Relaxed structures: Ba2CaIrO6

In Ba2CaIrO6, every Ca atom was replaced by Mg, Sr or La. Each began in the structure of Ba2CaIrO6, and the atoms and the lattice relaxed within its symmetry.

Ba2SrIrO6 (Fm-3m), spin-polarized, unstable to distortion according to a learned potential, relaxed in PBE (Quantum ESPRESSO):
{"group": "Fm-3m", "cell": {"a": 8.648}, "sites": [["Ba", "8c", 0.25, 0.25, 0.25], ["Ir", "4b", 0, 0, 0.5], ["O", "24e", 0, 0, 0.2752], ["Sr", "4a", 0, 0, 0]]}

Ba2LaIrO6 (Fm-3m), spin-polarized, relaxed in PBE (Quantum ESPRESSO):
{"group": "Fm-3m", "cell": {"a": 8.648}, "sites": [["Ba", "8c", 0.25, 0.25, 0.25], ["Ir", "4b", 0, 0, 0.5], ["La", "4a", 0, 0, 0], ["O", "24e", 0, 0, 0.2711]]}
